Relaxed structures: CdHgZnTe3

Biaxial strain was applied to CdHgZnTe3 in the (0001) plane. Positive strain is tensile. Indices refer to the conventional cell of the ordered crystal (P3m1). The atoms and the rest of the lattice relaxed, so that the only stress is the imposed one.

CdHgZnTe3 (P3m1), relaxed in PBEsol (our DFT code):
{"group": "P3m1", "cell": {"a": 4.494, "c": 11.025}, "sites": [["Cd", "1c", "2/3", "1/3", 0.3413], ["Hg", "1a", 0, 0, 0.9956], ["Te", "1a", 0, 0, 0.2494], ["Te", "1b", "1/3", "2/3", 0.903], ["Te", "1c", "2/3", "1/3", 0.596], ["Zn", "1b", "1/3", "2/3", 0.6648]]}

CdHgZnTe3 (P3m1), relaxed in r2SCAN (our DFT code):
{"group": "P3m1", "cell": {"a": 4.534, "c": 11.139}, "sites": [["Cd", "1c", "2/3", "1/3", 0.3412], ["Hg", "1a", 0, 0, 0.9955], ["Te", "1a", 0, 0, 0.2491], ["Te", "1b", "1/3", "2/3", 0.9029], ["Te", "1c", "2/3", "1/3", 0.5959], ["Zn", "1b", "1/3", "2/3", 0.6654]]}

CdHgZnTe3 (P3m1), relaxed in PBE (CP2K):
{"group": "P3m1", "cell": {"a": 4.604, "c": 11.307}, "sites": [["Cd", "1c", "2/3", "1/3", 0.3412], ["Hg", "1a", 0, 0, 0.9956], ["Te", "1a", 0, 0, 0.2499], ["Te", "1b", "1/3", "2/3", 0.9025], ["Te", "1c", "2/3", "1/3", 0.5955], ["Zn", "1b", "1/3", "2/3", 0.6652]]}

CdHgZnTe3 (P3m1), -1.2% biaxial strain in the (0001) plane, relaxed in PBEsol (our DFT code):
{"group": "P3m1", "cell": {"a": 4.44, "c": 11.128}, "sites": [["Cd", "1c", "2/3", "1/3", 0.3429], ["Hg", "1a", 0, 0, 0.9973], ["Te", "1a", 0, 0, 0.2479], ["Te", "1b", "1/3", "2/3", 0.9014], ["Te", "1c", "2/3", "1/3", 0.5948], ["Zn", "1b", "1/3", "2/3", 0.6656]]}

CdHgZnTe3 (P3m1), -2.4% biaxial strain in the (0001) plane, relaxed in PBEsol (our DFT code):
{"group": "P3m1", "cell": {"a": 4.386, "c": 11.233}, "sites": [["Cd", "1c", "2/3", "1/3", 0.3446], ["Hg", "1a", 0, 0, 0.9991], ["Te", "1a", 0, 0, 0.2465], ["Te", "1b", "1/3", "2/3", 0.8997], ["Te", "1c", "2/3", "1/3", 0.5936], ["Zn", "1b", "1/3", "2/3", 0.6665]]}

CdHgZnTe3 (P3m1), -3.6% biaxial strain in the (0001) plane, relaxed in PBEsol (our DFT code):
{"group": "P3m1", "cell": {"a": 4.332, "c": 11.345}, "sites": [["Cd", "1c", "2/3", "1/3", 0.3464], ["Hg", "1a", 0, 0, 0.0011], ["Te", "1a", 0, 0, 0.245], ["Te", "1b", "1/3", "2/3", 0.8979], ["Te", "1c", "2/3", "1/3", 0.5922], ["Zn", "1b", "1/3", "2/3", 0.6674]]}

CdHgZnTe3 (P3m1), -3.6% biaxial strain in the (0001) plane, relaxed in r2SCAN (our DFT code):
{"group": "P3m1", "cell": {"a": 4.371, "c": 11.445}, "sites": [["Cd", "1c", "2/3", "1/3", 0.3463], ["Hg", "1a", 0, 0, 0.0009], ["Te", "1a", 0, 0, 0.2449], ["Te", "1b", "1/3", "2/3", 0.8978], ["Te", "1c", "2/3", "1/3", 0.5925], ["Zn", "1b", "1/3", "2/3", 0.6677]]}

CdHgZnTe3 (P3m1), -3.6% biaxial strain in the (0001) plane, relaxed in PBE (CP2K):
{"group": "P3m1", "cell": {"a": 4.439, "c": 11.611}, "sites": [["Cd", "1c", "2/3", "1/3", 0.3458], ["Hg", "1a", 0, 0, 0.0006], ["Te", "1a", 0, 0, 0.2459], ["Te", "1b", "1/3", "2/3", 0.8979], ["Te", "1c", "2/3", "1/3", 0.5923], ["Zn", "1b", "1/3", "2/3", 0.6675]]}

CdHgZnTe3 (P3m1), -3.6% biaxial strain in the (0001) plane, other dimensions held, relaxed in PBEsol (our DFT code):
{"group": "P3m1", "cell": {"a": 4.332, "c": 11.025}, "sites": [["Cd", "1c", "2/3", "1/3", 0.3453], ["Hg", "1a", 0, 0, 0.9992], ["Te", "1a", 0, 0, 0.2469], ["Te", "1b", "1/3", "2/3", 0.8991], ["Te", "1c", "2/3", "1/3", 0.5944], ["Zn", "1b", "1/3", "2/3", 0.6652]]}
